Relaxed structures: RuIr2Co

In RuIr2Co, one Ir atom in 16 (site 1 of 2) was replaced by Mn or Ag. All runs used one cell of 32 atoms, in which the atoms and the lattice relaxed.

RuIr2Co (I-4m2), relaxed in PBEsol:
{"group": "I-4m2", "cell": {"a": 3.712, "c": 7.509}, "sites": [["Co", "2a", 0, 0, 0], ["Ir", "2b", 0, 0, 0.5], ["Ir", "2d", 0, 0.5, 0.75], ["Ru", "2c", 0, 0.5, 0.25]]}

Mn substituting for Ir (site 1 of 2) in RuIr2Co (I-4m2), 1 in 16, spin-polarized, relaxed in PBEsol (doubtful):
{"group": "P-4m2", "cell": {"a": 7.424, "c": 7.468}, "sites": [["Co", "1a", 0, 0, 0], ["Co", "1b", 0.5, 0.5, 0], ["Co", "2g", 0, 0.5, 0.9993], ["Co", "4i", 0.2502, 0.2502, 0.5], ["Ir", "1c", 0.5, 0.5, 0.5], ["Ir", "2g", 0, 0.5, 0.5], ["Ir", "4h", 0.2491, 0.2491, 0], ["Ir", "4j", 0, 0.246, 0.2557], ["Ir", "4k", 0.2507, 0.5, 0.7505], ["Mn", "1d", 0, 0, 0.5], ["Ru", "4j", 0, 0.2485, 0.7456], ["Ru", "4k", 0.2492, 0.5, 0.2495]]}

Ag substituting for Ir (site 1 of 2) in RuIr2Co (I-4m2), 1 in 16, spin-polarized, relaxed in PBEsol (doubtful):
{"group": "P-4m2", "cell": {"a": 7.442, "c": 7.515}, "sites": [["Ag", "1d", 0, 0, 0.5], ["Co", "1a", 0, 0, 0], ["Co", "1b", 0.5, 0.5, 0], ["Co", "2g", 0, 0.5, 0.998], ["Co", "4i", 0.2558, 0.2558, 0.5], ["Ir", "1c", 0.5, 0.5, 0.5], ["Ir", "2g", 0, 0.5, 0.4999], ["Ir", "4h", 0.251, 0.251, 0], ["Ir", "4j", 0, 0.2531, 0.2463], ["Ir", "4k", 0.2504, 0.5, 0.7488], ["Ru", "4j", 0, 0.2535, 0.7549], ["Ru", "4k", 0.2501, 0.5, 0.2517]]}
